Relaxed structures: Ba2Bi2O7

In Ba2Bi2O7, every Ba atom was replaced by Ca, Cu, Sr or Cd. Each began in the structure of Ba2Bi2O7, and the atoms and the lattice relaxed within its symmetry.

Ca2Bi2O7 (C2/m), relaxed in PBEsol (VASP):
{"group": "C2/m", "cell": {"a": 7.087, "b": 9.986, "c": 5.513, "beta": 100.83}, "sites": [["Bi", "4i", 0.2423, 0.5, 0.6146], ["Ca", "4g", 0, 0.3057, 0], ["O", "2c", 0, 0, 0.5], ["O", "4i", 0.0619, 0.5, 0.2741], ["O", "8j", 0.2364, 0.1718, 0.1985]]}

Cu2Bi2O7 (C2/m), unstable to distortion according to a learned potential, relaxed in PBEsol (VASP):
{"group": "C2/m", "cell": {"a": 6.669, "b": 9.046, "c": 5.349, "beta": 95.31}, "sites": [["Bi", "4i", 0.2273, 0.5, 0.6178], ["Cu", "4g", 0, 0.3024, 0], ["O", "2c", 0, 0, 0.5], ["O", "4i", 0.0784, 0.5, 0.2475], ["O", "8j", 0.2404, 0.3026, 0.8093]]}

Cd2Bi2O7 (C2/m), unstable to distortion according to a learned potential, relaxed in r2SCAN (VASP):
{"group": "C2/m", "cell": {"a": 7.099, "b": 9.451, "c": 5.514, "beta": 98.17}, "sites": [["Bi", "4i", 0.237, 0.5, 0.6033], ["Cd", "4g", 0, 0.2978, 0], ["O", "2c", 0, 0, 0.5], ["O", "4i", 0.0641, 0.5, 0.2704], ["O", "8j", 0.2443, 0.1835, 0.213]]}

Cd2Bi2O7 (C2/m), unstable to distortion according to a learned potential, relaxed in PBEsol (VASP):
{"group": "C2/m", "cell": {"a": 7.065, "b": 9.465, "c": 5.507, "beta": 97.85}, "sites": [["Bi", "4i", 0.2357, 0.5, 0.6058], ["Cd", "4g", 0, 0.2974, 0], ["O", "2c", 0, 0, 0.5], ["O", "4i", 0.0635, 0.5, 0.269], ["O", "8j", 0.2448, 0.1849, 0.2116]]}

Sr2Bi2O7 (C2/m), held on the lattice of Ba2Bi2O7, relaxed in r2SCAN (VASP):
{"group": "C2/m", "cell": {"a": 7.34, "b": 11.426, "c": 5.849, "beta": 103.36}, "sites": [["Bi", "4i", 0.2491, 0, 0.3799], ["O", "2c", 0, 0, 0.5], ["O", "4i", 0.0664, 0.5, 0.2944], ["O", "8j", 0.2274, 0.1506, 0.1954], ["Sr", "4g", 0, 0.3102, 0]]}

Sr2Bi2O7 (C2/m), held on the lattice of Ba2Bi2O7, relaxed in PBEsol (VASP):
{"group": "C2/m", "cell": {"a": 7.273, "b": 11.326, "c": 5.859, "beta": 103.08}, "sites": [["Bi", "4i", 0.2483, 0.5, 0.6218], ["O", "2c", 0, 0, 0.5], ["O", "4i", 0.0631, 0.5, 0.2934], ["O", "8j", 0.2277, 0.1522, 0.1934], ["Sr", "4g", 0, 0.3089, 0]]}
